Computed properties of Pb3S2Se (Cmmm)

This crystal was built from Pb3S2Se (Cm; itself made from PbS by substitution) by rearranging the S and Se atoms into a pattern of space group Cmmm.

VASP relaxed the cell in PBE, with PBE PAW potentials (S, Se, Pb_d), a 450 eV cutoff, Gaussian smearing of 0.02 eV. That geometry also served for the hybrid HSE06@PBE (GPAW). A copy was also relaxed with the machine-learned potential PET-OMAD-S.

Computing times, on virtual CPUs of a shared server
Method | k-points | One run
PBE (VASP) | 5×5×5 | not given
HSE06@PBE (GPAW) | 3×3×3 | 20 min on 4 CPUs
PET-OMAD-S | n/a | under 1 s on 1 CPU
One run is the wall time to compute the 12-atom cell from scratch, at fixed geometry with those k-points, plus any analysis of its bands, orbitals and charges, which differs between methods.

Spin-orbit coupling is left out of the properties listed below, though the crystal holds Pb. The formation energy's elemental references include the S8 molecule.

The crystal is orthorhombic (Cmmm). Its primitive cell in extended XYZ format, in Å:
12
Lattice="-0.9885 4.2875 4.1973 0.9827 4.3119 -4.1731 -9.3719 -2.156 -0.0048" pbc="T T T"
S -5.36 2.155 -3.195
S -6.346 2.143 0.99
S -8.799 4.299 -1.79
S -2.909 4.299 -0.403
Se -8.829 -0.001 -1.81
Se -2.874 -0.001 -0.407
Pb -8.244 2.155 -3.874
Pb -9.319 2.143 0.29
Pb -5.854 4.299 -1.096
Pb -5.852 -0.001 -1.109
Pb -2.476 2.155 -2.516
Pb -3.373 2.143 1.69

Method | Band gap (eV) | Formation energy (eV/atom) | Volume per atom (Å³) | Bulk modulus (GPa)
PBE | 0.40 | −0.545 | 28.11 | n/a
HSE06@PBE | 0.72 | n/a | n/a | n/a
PET-OMAD-S | n/a | −0.535 | 26.65 | 52

In PBE the gap is direct in this ordered cell; the valence edge is mainly Pb s, Se p and S p; the conduction edge is mainly Pb p and S s.

At 0 K, PET-OMAD-S finds no imaginary vibration in a supercell of 48 atoms.